RbTaOI3Br (P1)

This crystal was modelled from RbTaOBr4 (C2) by replacing 75% of the Br by I in an ordered pattern.

How was it computed?
r2SCAN+D3(BJ): meta-GGA DFT, gave the structure
HSE06+D3(BJ): hybrid DFT, relaxed for itself
rVV10: plane-wave DFT, relaxed for itself

Computing times, on virtual CPUs of a shared AMD EPYC server
Method | k-points | One run
r2SCAN+D3(BJ) | 7×7×3 | 2.7 min on 1 CPU
rVV10 | 7×7×3 | 1.9 min on 1 CPU
DD-RSH-CAM | 4×4×2 | 2.1 min on 1 CPU
HSE06+D3(BJ) | 4×4×2 | 2.2 min on 1 CPU
One run is the wall time to compute the 7-atom cell from scratch, at fixed geometry with those k-points, plus any analysis of its bands, orbitals and charges, which differs between methods. One run of DD-RSH-CAM leaves out the run for its permittivity. Semilocal runs correct the energies, forces and stresses of HSE06+D3(BJ) for a coarse k-mesh, and a single run's time leaves them out.

Spin-orbit coupling is left out of the properties listed below, though the crystal holds I. The formation energy's elemental references include the Br2 molecule and the I2 molecule. HSE06+D3(BJ): In tests on layered crystals, this functional made a layer's own lattice about 1% too small, and put the layers about 3% too close. The HSE06+D3(BJ) k-mesh is coarse, which can put its gap about 0.05 eV off.

Where are the atoms?
data_RbTaOI3Br
_symmetry_space_group_name_H-M 'P1'
_symmetry_Int_Tables_number 1
_cell_length_a 3.976
_cell_length_b 7.435
_cell_length_c 8.392
_cell_angle_alpha 107.61
_cell_angle_beta 90
_cell_angle_gamma 105.48
loop_
_atom_site_label
_atom_site_fract_x
_atom_site_fract_y
_atom_site_fract_z
O1 0.0041 0.0015 0.4951
I1 0.357 0.7202 0.6565
Br1 0.6251 0.2596 0.3464
I2 0.3473 0.6991 0.1917
I3 0.6472 0.2998 0.8007
Rb1 0.008 0.019 0.0136
Ta1 0.5466 0.0008 0.496

What is known of its stability?
At 0 K, r2SCAN+D3(BJ) finds no imaginary vibration at the zone centre.

What does the calculation predict?
Property | r2SCAN+D3(BJ) | HSE06+D3(BJ) | rVV10
Band gap (eV) | 1.28 | 1.78 | 0.80
Formation energy (eV/atom) | −1.671 | −1.642 | −1.634
Volume per atom (Å³) | 32.43 | 30.70 | 32.25
Bulk modulus (GPa) | n/a | 20 | 21

In r2SCAN+D3(BJ) the gap is indirect; the valence edge is mainly I p; the conduction edge is mainly Ta d. The hybrid DD-RSH-CAM in a DFT program disagrees on the band gap, giving 2.51 eV.